Crystal record: NiCu2Al3 (P-3m1)

The starting structure is that of AlCu (Pm-3m), with 1/3 of the Cu replaced by Ni in one ordered arrangement.

Method
GPAW relaxed the cell in PBEsol, with GPAW's PBE PAW data sets, plane waves to 600 eV, Gaussian smearing of 0.1 eV. A copy was also relaxed with the machine-learned potential PET-OMat-S.

Computing times, on virtual CPUs of a shared server
Method | k-points | One run
PBEsol (GPAW) | 10×10×7 | 2.5 min on 2 CPUs
PET-OMat-S | n/a | under 1 s on 1 CPU
One run is the wall time to compute the 6-atom cell from scratch, at fixed geometry with those k-points, plus any analysis of its bands, orbitals and charges, which differs between methods.

The density of states is a broadened average over interpolated bands, and can be 20% or more from the value at the Fermi level itself. The properties listed below are for a state with no moment on Ni.

Structure
The crystal is trigonal (P-3m1). Its primitive cell in POSCAR format:
NiCu2Al3
1.0
4.1324 0 0
-2.0662 3.5787 0
0 0 5.0656
Al Ni Cu
3 1 2
Direct
0.6667 0.3333 0.3402
0.3333 0.6667 0.6598
0 0 0
0 0 0.5
0.6667 0.3333 0.8332
0.3333 0.6667 0.1668

Properties
Property | Method and value
Formation energy (eV/atom) | PBEsol gives −0.369, PET-OMat-S gives −0.357
Volume per atom (Å³) | PBEsol gives 12.49, PET-OMat-S gives 12.73
Bulk modulus (GPa) | PET-OMat-S gives 133
Density of states at E_F (states/eV per atom) | PBEsol gives 0.21
Shear modulus (GPa) | PET-OMat-S gives 45
Highest phonon at Γ (cm⁻¹) | PBEsol gives 335, PET-OMat-S gives 322

It has no band gap in PBEsol. The force field EAM disagrees on the volume per atom, giving 13.78 Å³.

Stability
At 0 K, PBEsol finds no imaginary vibration at the zone centre.